Crystal record: Cd7HgSe6Te2 (Amm2)

The starting structure is that of Cd4Se3Te (Pmm2), with 1/8 of the Cd replaced by Hg in one ordered arrangement.

How was it computed?
We optimised the atoms and lattice with plane-wave PBEsol in our DFT code, keeping the symmetry. We then ran the hybrid HSE06@PBE (GPAW) and r2SCAN+D3(BJ) (our DFT code) on the result. For comparison we relaxed it with the machine-learned potential PET-OMAD-S.

Computing times, on virtual CPUs of a shared Intel Xeon (Granite Rapids) server
Method | k-points | One run
PBEsol (our DFT code) | 6×3×3 | 2.6 min on 4 CPUs
r2SCAN+D3(BJ) (our DFT code) | 6×3×3 | 2.9 min on 2 CPUs
HSE06@PBE (GPAW) | 3×2×2 | not given
PET-OMAD-S | n/a | under 1 s on 1 CPU
One run is the wall time to compute the 16-atom cell from scratch, at fixed geometry with those k-points, plus any analysis of its bands, orbitals and charges, which differs between methods.

Spin-orbit coupling is left out of the properties listed below, though the crystal holds Hg and Te.

Where are the atoms?
The crystal is orthorhombic (Amm2). Its primitive cell in extended XYZ format, in Å:
16
Lattice="4.3841 0 0 0 8.7601 6.1711 0 -8.7601 6.1711" pbc="T T T"
Se 2.192 -2.13 10.816
Se 0 0 7.692
Se 2.192 2.121 4.62
Se 2.192 -2.121 4.62
Se 0 0 1.549
Se 2.192 2.13 10.816
Cd 0 6.667 6.127
Cd 0 2.098 6.104
Cd 2.192 4.385 3.253
Cd 0 -2.098 6.104
Cd 2.192 0 3.03
Cd 0 -6.667 6.127
Cd 2.192 -4.385 3.253
Te 0 -4.373 7.714
Te 0 4.373 7.714
Hg 2.192 0 9.199

Hg has 4 Se at 2.66 to 2.67 Å.

What does the calculation predict?
Property | Method and value
Band gap (eV) | PBEsol gives 0.14, HSE06@PBE gives 0.98, r2SCAN+D3(BJ) gives 0.68
Formation energy (eV/atom) | PBEsol gives −0.468, PET-OMAD-S gives −0.465
Volume per atom (Å³) | PBEsol gives 29.63, PET-OMAD-S gives 29.65
Bulk modulus (GPa) | PET-OMAD-S gives 48

The PBEsol gap is so narrow that the bands may be crossed or inverted.

What is known of its stability?
At 0 K, PET-OMAD-S finds no imaginary vibration in a supercell of 64 atoms.